Relaxed structures: LiSbO2

Hydrostatic pressure was applied to LiSbO2. The atoms and the lattice relaxed at each pressure.

LiSbO2 (P3m1), unstable to distortion according to a learned potential, relaxed in PBE+D3(BJ) (VASP):
{"group": "P3m1", "cell": {"a": 3.833, "c": 4.653}, "sites": [["Li", "1b", "1/3", "2/3", 0.9514], ["O", "1b", "1/3", "2/3", 0.4456], ["O", "1c", "2/3", "1/3", 0.8911], ["Sb", "1c", "2/3", "1/3", 0.4669]]}

LiSbO2 (P3m1), at 1 GPa, relaxed in PBE+D3(BJ) (VASP) (doubtful):
{"group": "P3m1", "cell": {"a": 3.823, "c": 4.595}, "sites": [["Li", "1b", "1/3", "2/3", 0.9522], ["O", "1b", "1/3", "2/3", 0.4435], ["O", "1c", "2/3", "1/3", 0.8952], ["Sb", "1c", "2/3", "1/3", 0.4642]]}

LiSbO2 (P3m1), at 2 GPa, relaxed in PBE+D3(BJ) (VASP) (doubtful):
{"group": "P3m1", "cell": {"a": 3.812, "c": 4.547}, "sites": [["Li", "1b", "1/3", "2/3", 0.952], ["O", "1b", "1/3", "2/3", 0.4422], ["O", "1c", "2/3", "1/3", 0.899], ["Sb", "1c", "2/3", "1/3", 0.4618]]}

LiSbO2 (P3m1), at 4 GPa, relaxed in PBE+D3(BJ) (VASP) (doubtful):
{"group": "P3m1", "cell": {"a": 3.794, "c": 4.446}, "sites": [["Li", "1b", "1/3", "2/3", 0.9495], ["O", "1b", "1/3", "2/3", 0.4408], ["O", "1c", "2/3", "1/3", 0.9088], ["Sb", "1c", "2/3", "1/3", 0.456]]}
